Relaxed structures: SbF3

In SbF3, every F atom was replaced by H or Cl. Each began in the structure of SbF3, and the atoms and the lattice relaxed within its symmetry.

SbF3 (Ama2), relaxed in rev-vdW-DF2 (Quantum ESPRESSO) (doubtful):
{"group": "Ama2", "cell": {"a": 7.174, "b": 7.365, "c": 4.823}, "sites": [["F", "4b", 0.25, 0.4672, 0.1637], ["F", "8c", 0.067, 0.3068, 0.7292], ["Sb", "4b", 0.25, 0.2108, 0.0106]]}

SbF3 (Ama2), relaxed in PBEsol+D3(BJ) (VASP):
{"group": "Ama2", "cell": {"a": 7.025, "b": 7.172, "c": 4.69}, "sites": [["F", "4b", 0.25, 0.4682, 0.164], ["F", "8c", 0.0672, 0.3052, 0.7266], ["Sb", "4b", 0.25, 0.204, 0.0155]]}

SbF3 (Ama2), relaxed in r2SCAN+D3(BJ) (VASP):
{"group": "Ama2", "cell": {"a": 7.13, "b": 7.251, "c": 4.728}, "sites": [["F", "4b", 0.25, 0.4616, 0.1566], ["F", "8c", 0.0698, 0.2958, 0.7305], ["Sb", "4b", 0.25, 0.2041, 0.015]]}

SbH3 (Ama2), relaxed in rev-vdW-DF2 (Quantum ESPRESSO) (doubtful):
{"group": "Ama2", "cell": {"a": 7.191, "b": 7.46, "c": 5.462}, "sites": [["H", "4b", 0.25, 0.423, 0.1091], ["H", "8c", 0.0786, 0.2783, 0.7729], ["Sb", "4b", 0.25, 0.2109, 0.9777]]}

SbH3 (Ama2), relaxed in vdW-DF-cx (SIESTA):
{"group": "Ama2", "cell": {"a": 7.007, "b": 7.449, "c": 5.641}, "sites": [["H", "4b", 0.25, 0.4345, 0.1152], ["H", "8c", 0.0727, 0.3064, 0.7748], ["Sb", "4b", 0.25, 0.2277, 0.9678]]}

SbCl3 (Ama2), unstable to distortion according to a learned potential, relaxed in rev-vdW-DF2 (Quantum ESPRESSO) (doubtful):
{"group": "Ama2", "cell": {"a": 8.519, "b": 10.128, "c": 6.096}, "sites": [["Cl", "4b", 0.25, 0.4691, 0.1895], ["Cl", "8c", 0.0484, 0.3374, 0.7291], ["Sb", "4b", 0.25, 0.2672, 0.9848]]}

SbCl3 (Ama2), unstable to distortion according to a learned potential, relaxed in PBEsol+D3(BJ) (VASP):
{"group": "Ama2", "cell": {"a": 8.226, "b": 9.496, "c": 5.968}, "sites": [["Cl", "4b", 0.25, 0.4678, 0.191], ["Cl", "8c", 0.0477, 0.3331, 0.7256], ["Sb", "4b", 0.25, 0.2512, 0.9903]]}

SbCl3 (Ama2), unstable to distortion according to a learned potential, relaxed in r2SCAN+D3(BJ) (VASP) (doubtful: it relaxed to a cell whose proportions differ from the given one's by over 8%):
{"group": "Ama2", "cell": {"a": 8.932, "b": 9.824, "c": 6.005}, "sites": [["Cl", "4b", 0.25, 0.4762, 0.1814], ["Cl", "8c", 0.0604, 0.3317, 0.7318], ["Sb", "4b", 0.25, 0.2662, 0.9876]]}
